Orthorhombic CaSrBi from first principles

This crystal was built from BaSrBi (Imm2; itself made from Sr2Bi by substitution) by replacing Ba by Ca.

We optimised the atoms and lattice with plane-wave PBEsol in VASP, keeping the symmetry. For comparison we relaxed it with the machine-learned potential PET-MAD-S 1.6.

Computing times, on virtual CPUs of a shared server
Method | k-points | One run
PBEsol (VASP) | 7×7×7 | 3.4 min on 2 CPUs
PET-MAD-S 1.6 | n/a | under 1 s on 1 CPU
One run is the wall time to compute the 6-atom cell from scratch, at fixed geometry with those k-points, plus any analysis of its bands, orbitals and charges, which differs between methods.

The crystal is orthorhombic, Imm2 (No. 44), with a = 4.899 Å, b = 4.945 Å, c = 17.378 Å. Its sites are Sr 2b (1/2, 0, 0.4993), 2a (0, 0, 0.6769); Ca 2b (0, 1/2, 0.4971), 2a (0, 0, 0.3251); Bi 2a (0, 0, 0.8651), 2a (0, 0, 0.1366).

At 0 K, PET-MAD-S 1.6 finds no imaginary vibration in a supercell of 24 atoms.

Property | Method and value
Formation energy (eV/atom) | PBEsol gives −0.784, PET-MAD-S 1.6 gives −0.922
Volume per atom (Å³) | PBEsol gives 35.09, PET-MAD-S 1.6 gives 36.19
Bulk modulus (GPa) | PET-MAD-S 1.6 gives 29

It has no band gap in PBEsol.